Crystal record: As3GaN4 (P3m1)

As3GaN4 was built from In3GaN4 (P3m1; itself made from InN by substitution) by replacing In by As.

How was it computed?
Structure relaxed by PBEsol in the program VASP. Also run on that structure: PBE+D3 (GPAW). Relaxed separately: the machine-learned potential PET-MAD-S 1.6.

Computing times, on virtual CPUs of a shared server
Method | k-points | One run
PBEsol (VASP) | 14×14×4 | not given
PBE+D3 (GPAW) | 14×14×4 | 6.5 min on 2 CPUs
PET-MAD-S 1.6 | n/a | under 1 s on 1 CPU
One run is the wall time to compute the 8-atom cell from scratch, at fixed geometry with those k-points, plus any analysis of its bands, orbitals and charges, which differs between methods.

The cell's proportions changed by 62% as it relaxed. A machine-learned potential finds that this structure, once disturbed, distorts and gains at least 10 meV per atom.

What does the calculation predict?
Method | Band gap (eV) | Formation energy (eV/atom) | Volume per atom (Å³)
PBEsol | 0.06 | 0.385 | 16.14
PET-MAD-S 1.6 | n/a | 0.413 | 16.89
PBE+D3 | 0.17 | n/a | n/a

What is known of its stability?
At 0 K, PET-MAD-S 1.6 finds it unstable, with imaginary vibration at the zone centre (down to 35i cm⁻¹). In PBEsol it is unstable against its elements.

Where are the atoms?
The crystal is trigonal (P3m1). Its primitive cell in POSCAR format:
As3GaN4
1.0
3.0456 0 0
-1.5228 2.6376 0
0 0 16.0725
N Ga As
4 1 3
Direct
0 0 0.4586
0.6667 0.3333 0.1807
0 0 0.9036
0.6667 0.3333 0.7396
0 0 0.7579
0 0 0.2391
0.6667 0.3333 0.9635
0.6667 0.3333 0.5171